Computed properties of Sb2AsTe (R-3m)

This crystal was built from Bi2AsTe (R-3m) by replacing Bi by Sb.

r2SCAN: meta-GGA DFT (our DFT code), gave the structure
HSE06: hybrid DFT (our DFT code), relaxed for itself
PBEsol: plane-wave DFT (our DFT code), relaxed for itself
RPA@r2SCAN: random-phase approximation (VASP), at the r2SCAN geometry

Computing times, on virtual CPUs of a shared AMD EPYC server
Method | k-points | One run
r2SCAN (our DFT code) | 10×10×10 | 64 s on 1 CPU
r2SCAN (VASP) | 10×10×10 | not given
PBEsol (our DFT code) | 10×10×10 | 37 s on 1 CPU
r2SCAN+SOC (our DFT code) | 10×10×10 | 80 s on 2 CPUs
TM (VASP) | 10×10×10 | not given
HSE06 (our DFT code) | 8×8×8 | 51 s on 6 CPUs
RPA@r2SCAN (VASP) | n/a | not given
One run is the wall time to compute the 4-atom cell from scratch, at fixed geometry with those k-points, plus any analysis of its bands, orbitals and charges, which differs between methods. The RPA's time for a cell covers about twenty starts of its program, on the primitive cell and several k-meshes, which count as one run.

The RPA's numerical error is about 5 meV per atom in a crystal with a clear gap and 15 in one without, or at times three times that, so it doesn't resolve smaller differences. The Fermi velocity is from interpolated bands, which at times puts it 10 to 20% too low. HSE06 tends to make a metal's bands too wide and its moments too large, so a GGA is often nearer to measurement. The density of states is a broadened average over interpolated bands, and can be 20% or more from the value at the Fermi level itself.

Formation energy (eV/atom): r2SCAN gives 0.067, HSE06 gives 0.079, PBEsol gives 0.016, RPA@r2SCAN gives 0.080
Volume per atom (Å³): r2SCAN gives 27.69, HSE06 gives 27.20, PBEsol gives 26.88
Density of states at E_F (states/eV per atom): r2SCAN gives 0.62, HSE06 gives 0.56, PBEsol gives 0.59
Highest phonon at Γ (cm⁻¹): PBEsol gives 141
Mean Fermi velocity (10⁵ m/s): r2SCAN gives 10.1, HSE06 gives 11.0, PBEsol gives 10.3

It has no band gap in r2SCAN, and the states at the Fermi level are mainly Sb p. It has none in HSE06 either.

At 0 K, PBEsol finds no imaginary vibration at the zone centre, though the machine-learned potential PET-OMat-S finds a vibration that is very soft or unstable. In r2SCAN it is unstable against its elements.

Trigonal, R-3m (No. 166, hexagonal axes), with a = 4.230 Å, c = 21.448 Å
As 3a (0, 0, 0)
Te 3b (0, 0, 1/2)
Sb 6c (0, 0, 0.2584)